Orthorhombic In4PAsBi2 from first principles

This crystal was built from In4PAsSb2 (Amm2; itself made from InAs by substitution) by replacing Sb by Bi.

How was it computed?
r2SCAN: meta-GGA DFT (VASP), gave the structure
SCAN0: hybrid DFT (VASP), at the r2SCAN geometry
PBEsol: plane-wave DFT (VASP), relaxed for itself
PET-OMAD-S: machine-learned potential, relaxed for itself

Computing times, on virtual CPUs of a shared Intel Xeon server
Method | k-points | One run
r2SCAN (VASP) | 6×4×4 | 4.6 min on 2 CPUs
PBEsol (VASP) | 6×4×4 | 3.8 min on 1 CPU
SCAN0 (VASP) | 3×2×2 | 5.5 min on 6 CPUs
PET-OMAD-S | n/a | under 1 s on 1 CPU
One run is the wall time to compute the 8-atom cell from scratch, at fixed geometry with those k-points, plus any analysis of its bands, orbitals and charges, which differs between methods.

Spin-orbit coupling is left out of the properties listed below, though the crystal holds Bi. The formation energy's elemental references include orthorhombic P. SCAN0 is a global hybrid on the meta-GGA SCAN. SCAN0 typically makes a semiconductor's gap 0.7 eV too wide. A review of the runs doubts the band gap from SCAN0 (VASP), as the run may have ended in a false, metastable or unconverged electronic or spin state.

Where are the atoms?
The crystal is orthorhombic (Amm2). Its primitive cell in extended XYZ format, in Å:
8
Lattice="4.4976 0 0 0 4.495 6.4171 0 -4.495 6.4171" pbc="T T T"
P 2.249 0 6.425
As 2.249 0 12.824
In 2.249 2.197 4.989
In 0 0 7.823
In 0 0 1.452
In 2.249 -2.197 4.989
Bi 0 -2.243 9.627
Bi 0 2.243 9.627

What is known of its stability?
At 0 K, PBEsol finds no imaginary vibration at the zone centre.

What does the calculation predict?
Property | r2SCAN | SCAN0 | PBEsol | PET-OMAD-S
Band gap (eV) | 0.00 | 0.60 | 0.00 | n/a
Formation energy (eV/atom) | −0.163 | n/a | −0.009 | −0.023
Volume per atom (Å³) | 32.43 | n/a | 32.01 | 31.95
Bulk modulus (GPa) | 47 | n/a | 45 | 45
Shear modulus (GPa) | 21 | n/a | 17 | 17
Debye temperature from elasticity (K) | 191 | n/a | 173 | 171

It has no band gap in r2SCAN.